ScHfZrTi5 (Amm2)

ScHfZrTi5 was built from ScHfZr6 (Amm2) by replacing 83.3% of the Zr by Ti in an ordered pattern.

Method
The geometry is from r2SCAN (VASP, 450 eV cutoff) under symmetry constraints. Values from PBEsol (VASP) and the machine-learned potential MACE-MPA-0 follow a separate relaxation.

Computing times, on virtual CPUs of a shared Intel Xeon server
Method | k-points | One run
r2SCAN (VASP) | 8×7×7 | not given
r2SCAN (GPAW) | 8×7×7 | 5.9 min on 8 CPUs
PBEsol (VASP) | 8×7×7 | not given
MACE-MPA-0 | n/a | under 1 s on 1 CPU
One run is the wall time to compute the 8-atom cell from scratch, at fixed geometry with those k-points, plus any analysis of its bands, orbitals and charges, which differs between methods.

The density of states is a broadened average over interpolated bands, and can be 20% or more from the value at the Fermi level itself.

Properties
Property | Method and value
Formation energy (eV/atom) | r2SCAN gives 0.037, PBEsol gives 0.036, MACE-MPA-0 gives 0.045
Volume per atom (Å³) | r2SCAN gives 19.44, PBEsol gives 18.68, MACE-MPA-0 gives 19.23
Bulk modulus (GPa) | MACE-MPA-0 gives 105
Density of states within 0.4 eV of E_F (states/eV per atom) | r2SCAN gives 0.99, PBEsol gives 1.15

It has no band gap in r2SCAN, and the states at the Fermi level are mainly Ti d.

Stability
At 0 K, MACE-MPA-0 finds no imaginary vibration in a supercell of 64 atoms. In r2SCAN it is unstable against its elements.

Structure
data_ScHfZrTi5
_symmetry_space_group_name_H-M 'Amm2'
_symmetry_Int_Tables_number 38
_cell_length_a 4.773
_cell_length_b 6.144
_cell_length_c 10.606
_cell_angle_alpha 90
_cell_angle_beta 90
_cell_angle_gamma 90
loop_
_atom_site_label
_atom_site_fract_x
_atom_site_fract_y
_atom_site_fract_z
Sc1 0 0 0.0027
Zr1 0.5 0 0.827
Ti1 0.5 0 0.3283
Ti2 0 0.2398 0.2476
Ti3 0.5 0.2488 0.0882
Hf1 0 0 0.5011